Relaxed structures: CdPbO2

Sheets with different numbers of (001) layers were taken from layered CdPbO2, stacked as in the bulk. Indices refer to the conventional cell of the ordered crystal (P4mm). Each sheet stands free in vacuum, and its atoms and in-plane lattice relaxed.

A sheet of CdPbO2 (P4mm), 1 layer, relaxed in rev-vdW-DF2 (VASP):
4
Lattice="4.2147 0 0 0 4.2147 0 0 0 14.738" pbc="T T F"
Cd 2.107 2.107 6.48
O 2.107 0 7.132
O 0 2.107 7.132
Pb 0 0 8.23

A sheet of CdPbO2 (P4mm), 2 layers, relaxed in rev-vdW-DF2 (VASP):
8
Lattice="4.2221 0 0 0 4.2221 0 0 0 18.6679" pbc="T T F"
Cd 2.111 2.111 6.406
O 2.111 0 7.055
O 0 2.111 7.055
Pb 0 0 8.156
Cd 2.111 2.111 10.464
O 2.111 0 11.144
O 0 2.111 11.144
Pb 0 0 12.246

A sheet of CdPbO2 (P4mm), 4 layers, relaxed in rev-vdW-DF2 (VASP):
16
Lattice="4.23 0 0 0 4.23 0 0 0 26.5277" pbc="T T F"
Cd 2.115 2.115 6.325
O 2.115 0 6.966
O 0 2.115 6.966
Pb 0 0 8.064
Cd 2.115 2.115 10.339
O 2.115 0 11.015
O 0 2.115 11.015
Pb 0 0 12.121
Cd 2.115 2.115 14.364
O 2.115 0 15.043
O 0 2.115 15.043
Pb 0 0 16.149
Cd 2.115 2.115 18.42
O 2.115 0 19.097
O 0 2.115 19.097
Pb 0 0 20.196
